Relaxed structures: WMo3Se3Te5

Biaxial strain was applied to WMo3Se3Te5 in the (0001) plane. Positive strain is tensile. The atoms and the rest of the lattice relaxed, so that the only stress is the imposed one.

WMo3Se3Te5 (P3m1), -3% biaxial strain in the (0001) plane, relaxed in rev-vdW-DF2 (VASP):
{"group": "P3m1", "cell": {"a": 3.344, "c": 27.795}, "sites": [["Mo", "1a", 0, 0, 0.8812], ["Mo", "1b", "1/3", "2/3", 0.1127], ["Mo", "1b", "1/3", "2/3", 0.6352], ["Se", "1a", 0, 0, 0.0533], ["Se", "1a", 0, 0, 0.6946], ["Se", "1b", "1/3", "2/3", 0.9405], ["Te", "1a", 0, 0, 0.1811], ["Te", "1a", 0, 0, 0.5667], ["Te", "1b", "1/3", "2/3", 0.3055], ["Te", "1b", "1/3", "2/3", 0.4424], ["Te", "1b", "1/3", "2/3", 0.8127], ["W", "1a", 0, 0, 0.374]]}

WMo3Se3Te5 (P3m1), -1.5% biaxial strain in the (0001) plane, relaxed in rev-vdW-DF2 (VASP):
{"group": "P3m1", "cell": {"a": 3.396, "c": 27.579}, "sites": [["Mo", "1a", 0, 0, 0.8813], ["Mo", "1b", "1/3", "2/3", 0.1127], ["Mo", "1b", "1/3", "2/3", 0.6352], ["Se", "1a", 0, 0, 0.0535], ["Se", "1a", 0, 0, 0.6944], ["Se", "1b", "1/3", "2/3", 0.9404], ["Te", "1a", 0, 0, 0.1808], ["Te", "1a", 0, 0, 0.567], ["Te", "1b", "1/3", "2/3", 0.3057], ["Te", "1b", "1/3", "2/3", 0.4421], ["Te", "1b", "1/3", "2/3", 0.813], ["W", "1a", 0, 0, 0.3739]]}

WMo3Se3Te5 (P3m1), +1.5% biaxial strain in the (0001) plane, relaxed in rev-vdW-DF2 (VASP):
{"group": "P3m1", "cell": {"a": 3.499, "c": 27.175}, "sites": [["Mo", "1a", 0, 0, 0.8813], ["Mo", "1b", "1/3", "2/3", 0.1127], ["Mo", "1b", "1/3", "2/3", 0.6352], ["Se", "1a", 0, 0, 0.0539], ["Se", "1a", 0, 0, 0.6939], ["Se", "1b", "1/3", "2/3", 0.94], ["Te", "1a", 0, 0, 0.1804], ["Te", "1a", 0, 0, 0.5674], ["Te", "1b", "1/3", "2/3", 0.3063], ["Te", "1b", "1/3", "2/3", 0.4415], ["Te", "1b", "1/3", "2/3", 0.8135], ["W", "1a", 0, 0, 0.3739]]}

WMo3Se3Te5 (P3m1), +3% biaxial strain in the (0001) plane, relaxed in rev-vdW-DF2 (VASP):
{"group": "P3m1", "cell": {"a": 3.551, "c": 26.956}, "sites": [["Mo", "1a", 0, 0, 0.8816], ["Mo", "1b", "1/3", "2/3", 0.1123], ["Mo", "1b", "1/3", "2/3", 0.6353], ["Se", "1a", 0, 0, 0.0537], ["Se", "1a", 0, 0, 0.6939], ["Se", "1b", "1/3", "2/3", 0.94], ["Te", "1a", 0, 0, 0.1799], ["Te", "1a", 0, 0, 0.5678], ["Te", "1b", "1/3", "2/3", 0.3064], ["Te", "1b", "1/3", "2/3", 0.4413], ["Te", "1b", "1/3", "2/3", 0.8138], ["W", "1a", 0, 0, 0.3739]]}

WMo3Se3Te5 (P3m1), +3% biaxial strain in the (0001) plane, other dimensions held, relaxed in rev-vdW-DF2 (VASP):
{"group": "P3m1", "cell": {"a": 3.551, "c": 27.392}, "sites": [["Mo", "1a", 0, 0, 0.8815], ["Mo", "1b", "1/3", "2/3", 0.1122], ["Mo", "1b", "1/3", "2/3", 0.6354], ["Se", "1a", 0, 0, 0.0545], ["Se", "1a", 0, 0, 0.6931], ["Se", "1b", "1/3", "2/3", 0.9392], ["Te", "1a", 0, 0, 0.1788], ["Te", "1a", 0, 0, 0.5688], ["Te", "1b", "1/3", "2/3", 0.3074], ["Te", "1b", "1/3", "2/3", 0.4403], ["Te", "1b", "1/3", "2/3", 0.8148], ["W", "1a", 0, 0, 0.3739]]}
